Crystal record: Li2LaAlTe4 (P2/m)

Li2LaAlTe4 was derived from Li2LaYTe4 (P2/m) by replacing Y by Al.

How was it computed?
Our DFT code relaxed the cell in r2SCAN, with our DFT code's soft PAW datasets, plane waves to 500 eV, Gaussian smearing of 0.02 eV. That geometry also served for the hybrid HSE06 (VASP). A copy was also relaxed with PBEsol (our DFT code).

Computing times, on virtual CPUs of a shared AMD EPYC server
Method | k-points | One run
r2SCAN (our DFT code) | 4×6×4 | 58 s on 1 CPU
PBEsol (our DFT code) | 4×6×4 | 38 s on 1 CPU
r2SCAN+D3(BJ) (our DFT code) | 4×6×4 | 40 s on 1 CPU
mTASK (VASP) | 4×6×4 | not given
HSE06 (VASP) | 2×4×2 | not given
HISS (our DFT code) | 2×4×2 | 91 s on 1 CPU
One run is the wall time to compute the 8-atom cell from scratch, at fixed geometry with those k-points, plus any analysis of its bands, orbitals and charges, which differs between methods.

A machine-learned potential finds that this structure, once disturbed, distorts and gains at least 26 meV per atom. Spin-orbit coupling is left out of the properties listed below, though the crystal holds Te.

Where are the atoms?
The crystal is monoclinic (P2/m). Its primitive cell in extended XYZ format, in Å:
8
Lattice="7.437 0 0.133 0 4.2576 0 -2.4699 0 7.1631" pbc="T T T"
Li 0 0 0
Li -1.235 2.129 3.582
Al 2.484 0 3.648
Te -0.07 0 5.293
Te 5.037 0 2.003
Te 1.288 2.129 2.155
Te 3.679 2.129 5.141
La 3.718 2.129 0.067

What does the calculation predict?
Property | r2SCAN | HSE06 | PBEsol
Band gap (eV) | 0.51 | 0.72 | 0.14
Formation energy (eV/atom) | −1.085 | n/a | −0.910
Volume per atom (Å³) | 28.53 | n/a | 27.12
Bulk modulus (GPa) | n/a | n/a | 36
Harmonic-mean electron mass (m_e) | 0.576 | n/a | n/a

In r2SCAN the gap is indirect; the valence edge is mainly Te p; the conduction edge is mainly Al s and Te p. mTASK in the program VASP disagrees on the band gap, giving 1.42 eV.

What is known of its stability?
At 0 K, r2SCAN finds it unstable, with imaginary vibration at the zone centre (down to 82i cm⁻¹).